Relaxed structures: CrTiWN3

In CrTiWN3, one Cr atom in 4 was replaced by Mn or Ni. All runs used one cell of 24 atoms, in which the atoms and the lattice relaxed.

Ni substituting for Cr in CrTiWN3 (P3m1), 1 in 4, spin-polarized, relaxed in r2SCAN (VASP) (doubtful: the cells may be in different spin or electronic states, so their differences needn't come from the stated change):
{"group": "P3m1", "cell": {"a": 5.732, "c": 8.237}, "sites": [["Cr", "3d", 0.1783, 0.3567, 0.486], ["N", "1a", 0, 0, 0.3338], ["N", "1a", 0, 0, 0.6789], ["N", "1a", 0, 0, 0.9967], ["N", "3d", 0.004, 0.502, 0.673], ["N", "3d", 0.0108, 0.5054, 0.332], ["N", "3d", 0.5011, 0.0023, 0.9957], ["Ni", "1c", "2/3", "1/3", 0.4962], ["Ti", "1c", "2/3", "1/3", 0.1803], ["Ti", "3d", 0.1655, 0.331, 0.175], ["W", "1c", "2/3", "1/3", 0.8309], ["W", "3d", 0.1667, 0.3333, 0.8328]]}

Ni substituting for Cr in CrTiWN3 (P3m1), 1 in 4, spin-polarized, relaxed in PBEsol (VASP):
{"group": "P3m1", "cell": {"a": 5.64, "c": 8.089}, "sites": [["Cr", "3d", 0.166, 0.332, 0.4953], ["N", "1a", 0, 0, 0.3473], ["N", "1a", 0, 0, 0.6578], ["N", "1a", 0, 0, 0.996], ["N", "3d", 0.0106, 0.5053, 0.6658], ["N", "3d", 0.0118, 0.5059, 0.3388], ["N", "3d", 0.5009, 0.0018, 0.9965], ["Ni", "1c", "2/3", "1/3", 0.484], ["Ti", "1c", "2/3", "1/3", 0.1793], ["Ti", "3d", 0.1671, 0.3343, 0.1767], ["W", "1c", "2/3", "1/3", 0.8241], ["W", "3d", 0.168, 0.336, 0.8307]]}
